Relaxed structures: Ti2RuAl

Films of Ti2RuAl with (110) faces were cut to different thicknesses. Each has the bulk's composition, and bare surfaces. The in-plane lattice was held at the bulk's, and all atoms relaxed.

The (110) surface of Ti2RuAl (P4/mmm), 4.4 Å film, relaxed in PBEsol (VASP):
8
Lattice="6.1437 0 0 0 4.4007 0 0 0 15.2013" pbc="T T F"
Al 0 0 6.245
Ru 3.072 0 6.588
Ti 1.636 2.2 6.601
Ti 4.508 2.2 6.601
Ti 1.636 0 8.6
Ti 4.508 0 8.6
Ru 3.072 2.2 8.613
Al 0 2.2 8.956

The (110) surface of Ti2RuAl (P4/mmm), 6.6 Å film, relaxed in PBEsol (VASP):
12
Lattice="6.1437 0 0 0 4.4007 0 0 0 17.4026" pbc="T T F"
Al 0 0 6.338
Ti 1.699 2.2 6.511
Ti 4.445 2.2 6.511
Ru 3.072 0 6.649
Ti 1.595 0 8.701
Ti 4.548 0 8.701
Al 0 2.2 8.701
Ru 3.072 2.2 8.701
Ru 3.072 0 10.754
Ti 1.699 2.2 10.891
Ti 4.445 2.2 10.891
Al 0 0 11.064

The (110) surface of Ti2RuAl (P4/mmm), 8.8 Å film, relaxed in PBEsol (VASP):
16
Lattice="6.1437 0 0 0 4.4007 0 0 0 19.6039" pbc="T T F"
Al 0 0 6.345
Ti 1.701 2.2 6.526
Ti 4.443 2.2 6.526
Ru 3.072 0 6.648
Ti 1.611 0 8.672
Ti 4.533 0 8.672
Al 0 2.2 8.68
Ru 3.072 2.2 8.718
Al 0 0 10.924
Ru 3.072 0 10.886
Ti 1.611 2.2 10.932
Ti 4.533 2.2 10.932
Ru 3.072 2.2 12.955
Ti 1.701 0 13.078
Ti 4.443 0 13.078
Al 0 2.2 13.259
